Cu2CdPbO4 (P4mm)

This crystal was derived from Mg2CdSnO4 (P4mm; itself made from SnO by substitution) by replacing Sn by Pb, then replacing Mg by Cu.

We optimised the atoms and lattice with plane-wave rev-vdW-DF2 in VASP, keeping the symmetry.

Computing times, on virtual CPUs of a shared server
Method | k-points | One run
rev-vdW-DF2 (VASP) | 9×9×5 | 3 min on 4 CPUs
r2SCAN+rVV10 (VASP) | 9×9×5 | 20 min on 4 CPUs
One run is the wall time to compute the 8-atom cell from scratch, at fixed geometry with those k-points, plus any analysis of its bands, orbitals and charges, which differs between methods.

A machine-learned potential finds that this structure, once disturbed, distorts and gains at least 59 meV per atom. The density of states is a broadened average over interpolated bands, and can be 20% or more from the value at the Fermi level itself. rev-vdW-DF2 often misses the gap of magnetic compounds like this one. The spins were started parallel, and another order may lie lower.

The crystal is tetragonal (P4mm). Its primitive cell in POSCAR format:
Cu2CdPbO4
1.0
3.9024 0 0
0 3.9024 0
0 0 7.6933
O Cu Cd Pb
4 2 1 1
Direct
0.5 0 0.9558
0 0.5 0.9558
0.5 0 0.5512
0 0.5 0.5512
0 0 0.5989
0.5 0.5 0.9111
0 0 0.088
0.5 0.5 0.388

Method | Formation energy (eV/atom) | Spin moment per atom (μB) | Volume per atom (Å³) | Density of states at E_F (states/eV per atom)
rev-vdW-DF2 | −0.711 | 0.02 | 14.65 | 0.29

It has no band gap in rev-vdW-DF2, and the states at the Fermi level are mainly Cu d and O p.